Hf2Mo2CN3 (P4/mmm)

Hf2Mo2CN3 was derived from Hf2Nb2CN3 (P4/mmm; itself made from NbN by substitution) by replacing Nb by Mo.

How was it computed?
Structure relaxed by PBEsol in our DFT code. Also run on that structure: the hybrid HSE06 (our DFT code). Relaxed separately: the machine-learned potential SevenNet-0 and r2SCAN (our DFT code).

Computing times, on virtual CPUs of a shared AMD EPYC server
Method | k-points | One run
PBEsol (our DFT code) | 8×8×8 | 36 s on 1 CPU
r2SCAN (our DFT code) | 8×8×8 | 38 s on 1 CPU
r2SCAN-L (VASP) | 8×8×8 | not given
HSE06 (our DFT code) | 7×7×7 | 41 s on 4 CPUs
SevenNet-0 | n/a | under 1 s on 1 CPU
PBEsol+DMFT (w2dynamics) | 10×10×10 | not given
One run is the wall time to compute the 8-atom cell from scratch, at fixed geometry with those k-points, plus any analysis of its bands, orbitals and charges, which differs between methods. DMFT's k-points and times are for primitive cells, which can have fewer atoms, and one run covers its bands and all the iterations of its loop.

A machine-learned potential finds that this structure, once disturbed, distorts and gains at least 31 meV per atom. The formation energy's elemental references include diamond-cubic C. HSE06 tends to make a metal's bands too wide and its moments too large, so a GGA is often nearer to measurement. The density of states is a broadened average over interpolated bands, and can be 20% or more from the value at the Fermi level itself.

Where are the atoms?
The crystal is tetragonal (P4/mmm). Its primitive cell in extended XYZ format, in Å:
8
Lattice="4.3902 0 0 0 4.3902 0 0 0 4.4598" pbc="T T T"
C 0 0 2.23
N 0 2.195 0
N 2.195 0 0
N 2.195 2.195 2.23
Mo 2.195 0 2.23
Mo 0 2.195 2.23
Hf 2.195 2.195 0
Hf 0 0 0

What does the calculation predict?
Property | PBEsol | HSE06 | SevenNet-0 | r2SCAN
Formation energy (eV/atom) | −0.954 | n/a | −0.901 | −0.947
Volume per atom (Å³) | 10.74 | n/a | 11.00 | 10.97
Bulk modulus (GPa) | 312 | n/a | 306 | n/a
Density of states at E_F (states/eV per atom) | 0.53 | 0.46 | n/a | 0.54
Shear modulus (GPa) | 156 | n/a | 72 | n/a
Debye temperature from elasticity (K) | 551 | n/a | 380 | n/a

It has no band gap in PBEsol, and the states at the Fermi level are mainly Mo d. It has none in HSE06 either. Dynamical mean-field theory (PBEsol+DMFT in w2dynamics; U = 3.7 eV and J = 0.53 eV on Mo d; a static U of 6 eV on N p) describes the paramagnet at 600 K. Such results depend on U and J, and some true Mott insulators stay metals. The paramagnet is a Fermi liquid. It has a mass enhancement of 1.2 and no large unscreened d moment.

What is known of its stability?
At 0 K, PBEsol finds it unstable, with imaginary vibration at the zone centre (down to 192i cm⁻¹).